Relaxed structures: AuAl

In AuAl, one Al atom in 12 was replaced by Ge or Sn. All runs used one cell of 24 atoms, in which the atoms and the lattice relaxed.

AuAl (P-6m2), relaxed in N12 (VASP):
{"group": "P-6m2", "cell": {"a": 3.871, "c": 2.812}, "sites": [["Al", "1d", "1/3", "2/3", 0.5], ["Au", "1a", 0, 0, 0]]}

AuAl (P-6m2), relaxed in r2SCAN+SOC (our DFT code):
{"group": "P-6m2", "cell": {"a": 3.902, "c": 2.795}, "sites": [["Al", "1d", "1/3", "2/3", 0.5], ["Au", "1a", 0, 0, 0]]}

Ge substituting for Al in AuAl (P-6m2), 1 in 12, relaxed in r2SCAN (our DFT code):
{"group": "P-6m2", "cell": {"a": 7.882, "c": 8.347}, "sites": [["Al", "2g", 0, 0, 0.3249], ["Al", "3j", 0.0023, 0.5011, 0], ["Al", "6n", 0.5001, 0.0001, 0.3347], ["Au", "1d", "1/3", "2/3", 0.5], ["Au", "2h", "1/3", "2/3", 0.1669], ["Au", "3k", 0.3226, 0.1613, 0.5], ["Au", "6n", 0.3437, 0.1718, 0.1681], ["Ge", "1a", 0, 0, 0]]}

Ge substituting for Al in AuAl (P-6m2), 1 in 12, relaxed in PBEsol (our DFT code):
{"group": "P-6m2", "cell": {"a": 7.826, "c": 8.355}, "sites": [["Al", "2g", 0, 0, 0.3254], ["Al", "3j", 0.0025, 0.5012, 0], ["Al", "6n", 0.5001, 0.0002, 0.3348], ["Au", "1d", "1/3", "2/3", 0.5], ["Au", "2h", "1/3", "2/3", 0.167], ["Au", "3k", 0.3235, 0.1618, 0.5], ["Au", "6n", 0.343, 0.1715, 0.1679], ["Ge", "1a", 0, 0, 0]]}

Ge substituting for Al in AuAl (P-6m2), 1 in 12, relaxed in N12 (VASP):
{"group": "P-6m2", "cell": {"a": 7.804, "c": 8.375}, "sites": [["Al", "2g", 0, 0, 0.3228], ["Al", "3j", 0.0034, 0.5017, 0], ["Al", "6n", 0.5, 0.0001, 0.3354], ["Au", "1d", "1/3", "2/3", 0.5], ["Au", "2h", "1/3", "2/3", 0.1672], ["Au", "3k", 0.3215, 0.1608, 0.5], ["Au", "6n", 0.3449, 0.1724, 0.1679], ["Ge", "1a", 0, 0, 0]]}

Ge substituting for Al in AuAl (P-6m2), 1 in 12, relaxed in r2SCAN+SOC (our DFT code):
{"group": "P-6m2", "cell": {"a": 7.862, "c": 8.323}, "sites": [["Al", "2g", 0, 0, 0.3262], ["Al", "3j", 0.002, 0.501, 0], ["Al", "6n", 0.5001, 0.0002, 0.3346], ["Au", "1d", "1/3", "2/3", 0.5], ["Au", "2h", "1/3", "2/3", 0.1669], ["Au", "3k", 0.3237, 0.1619, 0.5], ["Au", "6n", 0.3426, 0.1713, 0.1681], ["Ge", "1a", 0, 0, 0]]}

Ge substituting for Al in AuAl (P-6m2), 1 in 12, relaxed in HSE06 (our DFT code):
{"group": "P-6m2", "cell": {"a": 7.888, "c": 8.37}, "sites": [["Al", "2g", 0, 0, 0.3238], ["Al", "3j", 0.0022, 0.5011, 0], ["Al", "6n", 0.5001, 0.0002, 0.3349], ["Au", "1d", "1/3", "2/3", 0.5], ["Au", "2h", "1/3", "2/3", 0.1668], ["Au", "3k", 0.3214, 0.1607, 0.5], ["Au", "6n", 0.3433, 0.1717, 0.168], ["Ge", "1a", 0, 0, 0]]}

Sn substituting for Al in AuAl (P-6m2), 1 in 12, relaxed in r2SCAN (our DFT code):
{"group": "P-6m2", "cell": {"a": 7.929, "c": 8.385}, "sites": [["Al", "2g", 0, 0, 0.3331], ["Al", "3j", 0.004, 0.502, 0], ["Al", "6n", 0.003, 0.5015, 0.3359], ["Au", "1d", "1/3", "2/3", 0.5], ["Au", "2h", "1/3", "2/3", 0.1668], ["Au", "3k", 0.3257, 0.1628, 0.5], ["Au", "6n", 0.3549, 0.1775, 0.1702], ["Sn", "1a", 0, 0, 0]]}

Sn substituting for Al in AuAl (P-6m2), 1 in 12, relaxed in PBEsol (our DFT code):
{"group": "P-6m2", "cell": {"a": 7.872, "c": 8.391}, "sites": [["Al", "2g", 0, 0, 0.3323], ["Al", "3j", 0.0043, 0.5021, 0], ["Al", "6n", 0.0031, 0.5015, 0.3361], ["Au", "1d", "1/3", "2/3", 0.5], ["Au", "2h", "1/3", "2/3", 0.1669], ["Au", "3k", 0.326, 0.163, 0.5], ["Au", "6n", 0.3548, 0.1774, 0.1703], ["Sn", "1a", 0, 0, 0]]}

Sn substituting for Al in AuAl (P-6m2), 1 in 12, relaxed in N12 (VASP):
{"group": "P-6m2", "cell": {"a": 7.853, "c": 8.411}, "sites": [["Al", "2g", 0, 0, 0.3315], ["Al", "3j", 0.0059, 0.5029, 0], ["Al", "6n", 0.0034, 0.5017, 0.3366], ["Au", "1d", "1/3", "2/3", 0.5], ["Au", "2h", "1/3", "2/3", 0.1672], ["Au", "3k", 0.3254, 0.1627, 0.5], ["Au", "6n", 0.3571, 0.1786, 0.1701], ["Sn", "1a", 0, 0, 0]]}

Sn substituting for Al in AuAl (P-6m2), 1 in 12, relaxed in r2SCAN+SOC (our DFT code):
{"group": "P-6m2", "cell": {"a": 7.907, "c": 8.363}, "sites": [["Al", "2g", 0, 0, 0.3334], ["Al", "3j", 0.004, 0.502, 0], ["Al", "6n", 0.003, 0.5015, 0.3359], ["Au", "1d", "1/3", "2/3", 0.5], ["Au", "2h", "1/3", "2/3", 0.1668], ["Au", "3k", 0.3261, 0.1631, 0.5], ["Au", "6n", 0.3545, 0.1773, 0.1702], ["Sn", "1a", 0, 0, 0]]}

Sn substituting for Al in AuAl (P-6m2), 1 in 12, relaxed in HSE06 (our DFT code):
{"group": "P-6m2", "cell": {"a": 7.935, "c": 8.409}, "sites": [["Al", "2g", 0, 0, 0.3318], ["Al", "3j", 0.0044, 0.5022, 0], ["Al", "6n", 0.003, 0.5015, 0.3362], ["Au", "1d", "1/3", "2/3", 0.5], ["Au", "2h", "1/3", "2/3", 0.1668], ["Au", "3k", 0.3247, 0.1623, 0.5], ["Au", "6n", 0.3552, 0.1776, 0.1701], ["Sn", "1a", 0, 0, 0]]}
